Relaxed structures: Pd

The crystal structure of Pd was changed from fcc to Cmcm, I4/mmm or P63/mmc. The composition was held, and the atoms and the lattice relaxed within each structure's symmetry.

Pd (Cmcm), unstable to distortion according to a learned potential, relaxed in PBEsol (Quantum ESPRESSO):
{"group": "Cmcm", "cell": {"a": 2.645, "b": 8.657, "c": 2.673}, "sites": [["Pd", "4c", 0, 0.1329, 0.75]]}
